Relaxed structures: In4Ga2P5As

In In4Ga2P5As, every Ga atom was replaced by B or Al. Each began in the structure of In4Ga2P5As, and the atoms and the lattice relaxed within its symmetry.

In4Ga2P5As (P3m1), relaxed in r2SCAN (VASP):
{"group": "P3m1", "cell": {"a": 4.091, "c": 20.14}, "sites": [["As", "1b", "1/3", "2/3", 0.2813], ["Ga", "1b", "1/3", "2/3", 0.1599], ["Ga", "1c", "2/3", "1/3", 0.8363], ["In", "1a", 0, 0, 0.5027], ["In", "1a", 0, 0, 0.9979], ["In", "1b", "1/3", "2/3", 0.6741], ["In", "1c", "2/3", "1/3", 0.3316], ["P", "1a", 0, 0, 0.125], ["P", "1a", 0, 0, 0.6291], ["P", "1b", "1/3", "2/3", 0.8011], ["P", "1c", "2/3", "1/3", 0.4578], ["P", "1c", "2/3", "1/3", 0.9533]]}

In4B2P5As (P3m1), unstable to distortion according to a learned potential, relaxed in PBEsol (Quantum ESPRESSO):
{"group": "P3m1", "cell": {"a": 3.86, "c": 19.513}, "sites": [["As", "1b", "1/3", "2/3", 0.2621], ["B", "1b", "1/3", "2/3", 0.157], ["B", "1c", "2/3", "1/3", 0.8455], ["In", "1a", 0, 0, 0.5048], ["In", "1a", 0, 0, 0.9987], ["In", "1b", "1/3", "2/3", 0.6869], ["In", "1c", "2/3", "1/3", 0.3231], ["P", "1a", 0, 0, 0.1282], ["P", "1a", 0, 0, 0.6325], ["P", "1b", "1/3", "2/3", 0.8163], ["P", "1c", "2/3", "1/3", 0.4503], ["P", "1c", "2/3", "1/3", 0.9447]]}

In4Al2P5As (P3m1), relaxed in PBEsol (Quantum ESPRESSO):
{"group": "P3m1", "cell": {"a": 4.078, "c": 20.037}, "sites": [["Al", "1b", "1/3", "2/3", 0.1591], ["Al", "1c", "2/3", "1/3", 0.8355], ["As", "1b", "1/3", "2/3", 0.281], ["In", "1a", 0, 0, 0.5028], ["In", "1a", 0, 0, 0.9979], ["In", "1b", "1/3", "2/3", 0.6742], ["In", "1c", "2/3", "1/3", 0.332], ["P", "1a", 0, 0, 0.1253], ["P", "1a", 0, 0, 0.6293], ["P", "1b", "1/3", "2/3", 0.8017], ["P", "1c", "2/3", "1/3", 0.4581], ["P", "1c", "2/3", "1/3", 0.9531]]}

In4Al2P5As (P3m1), held on the lattice of In4Ga2P5As, relaxed in r2SCAN (VASP):
{"group": "P3m1", "cell": {"a": 4.09, "c": 20.138}, "sites": [["Al", "1b", "1/3", "2/3", 0.1595], ["Al", "1c", "2/3", "1/3", 0.8359], ["As", "1b", "1/3", "2/3", 0.2808], ["In", "1a", 0, 0, 0.5026], ["In", "1a", 0, 0, 0.998], ["In", "1b", "1/3", "2/3", 0.6742], ["In", "1c", "2/3", "1/3", 0.3316], ["P", "1a", 0, 0, 0.1255], ["P", "1a", 0, 0, 0.6292], ["P", "1b", "1/3", "2/3", 0.8018], ["P", "1c", "2/3", "1/3", 0.4578], ["P", "1c", "2/3", "1/3", 0.953]]}

In4Al2P5As (P3m1), held on the lattice of In4Ga2P5As, relaxed in PBEsol (Quantum ESPRESSO):
{"group": "P3m1", "cell": {"a": 4.073, "c": 20.054}, "sites": [["Al", "1b", "1/3", "2/3", 0.1591], ["Al", "1c", "2/3", "1/3", 0.8355], ["As", "1b", "1/3", "2/3", 0.281], ["In", "1a", 0, 0, 0.5029], ["In", "1a", 0, 0, 0.9979], ["In", "1b", "1/3", "2/3", 0.6743], ["In", "1c", "2/3", "1/3", 0.3321], ["P", "1a", 0, 0, 0.1252], ["P", "1a", 0, 0, 0.6293], ["P", "1b", "1/3", "2/3", 0.8016], ["P", "1c", "2/3", "1/3", 0.4581], ["P", "1c", "2/3", "1/3", 0.953]]}
